Tetragonal FePt2Ni from first principles

The starting structure is a calculated one from the Alexandria database (agm002335939).

PBEsol: plane-wave DFT (VASP), gave the structure
PET-OMat-S: machine-learned potential, relaxed for itself

Computing times, on virtual CPUs of a shared AMD EPYC server
Method | k-points | One run
PBEsol (VASP) | 14×14×14 | not given
TM (VASP) | 14×14×14 | not given
r2SCAN (VASP) | 14×14×14 | not given
RPA@PBEsol (VASP) | n/a | not given
PET-OMat-S | n/a | under 1 s on 1 CPU
PBEsol+DMFT (w2dynamics) | 18×18×18 | 15 min on 8 CPUs
One run is the wall time to compute the 4-atom cell from scratch, at fixed geometry with those k-points, plus any analysis of its bands, orbitals and charges, which differs between methods. The RPA's time for a cell covers about twenty starts of its program, on the primitive cell and several k-meshes, which count as one run. DMFT's k-points and times are for primitive cells, which can have fewer atoms, and one run covers its bands and all the iterations of its loop.

The anisotropy is the energy with the spins across an axis, as a mean over such directions, less that with them along it. Here that axis is the crystal's main axis of symmetry. It is the spin-orbit part alone, with no dipolar or shape energy, for a perfectly ordered crystal at 0 K, from the magnetic force theorem on a finer k-mesh than the one listed (in the first method, 23×23×23). In tests on 17 metals, PBEsol gave the measured sign for 16, but came within a factor of two for only 10. Bulk FePt2Ni was computed with parallel spins. At its relaxed geometry under PBEsol, one antiparallel start ends within 15 meV per magnetic atom, so the true order is left open.

The crystal is tetragonal (I4/mmm). Its primitive cell in POSCAR format:
FePt2Ni
1.0
-1.9033 1.9033 3.6223
1.9033 -1.9033 3.6223
1.9033 1.9033 -3.6223
Fe Ni Pt
1 1 2
Direct
0 0 0
0.5 0.5 0
0.75 0.25 0.5
0.25 0.75 0.5

Property | Method and value
Formation energy (eV/atom) | PBEsol gives −0.190, PET-OMat-S gives −0.216
Spin moment per atom (μB) | PBEsol gives 1.06
Volume per atom (Å³) | PBEsol gives 13.12, PET-OMat-S gives 13.18
Magnetocrystalline anisotropy (positive for an easy axis), in meV/atom | PBEsol gives 0.731

It has no band gap in PBEsol, and the states at the Fermi level are mainly Ni d and Pt d. In GPAW, PBEsol gives a magnetocrystalline anisotropy (positive for an easy axis) of 0.671 meV/atom. BLYP in the program Quantum ESPRESSO disagrees on the volume per atom, giving 14.47 Å³. Dynamical mean-field theory (PBEsol+DMFT in w2dynamics; U = 6.6 eV and J = 0.82 eV on Fe d; U = 8.5 eV and J = 0.93 eV on Ni d) describes the paramagnet at 600 K. Such results depend on U and J. The paramagnet is a bad metal, in which d electrons of Fe scatter too strongly to form quasiparticles, so it has no mass enhancement. It has unscreened d moments of up to 2.7 μB.

A sample of this composition has been made, with a cell that fits P4/mmm (quoted by Stevens et al., 1978).

At 0 K, PET-OMat-S finds no imaginary vibration in a supercell of 32 atoms. The RPA's numerical error is about 5 meV per atom in a crystal with a clear gap and 15 in one without (40 in a magnetic metal), or at times three times that, so it doesn't resolve smaller differences. Its formation energies count from magnetic elements whose own energies can be 0.1 to 0.2 eV per atom off. In RPA@PBEsol (VASP), at the PBEsol geometry and so with some strain energy, this crystal's formation energy from the elements is −0.275 eV/atom.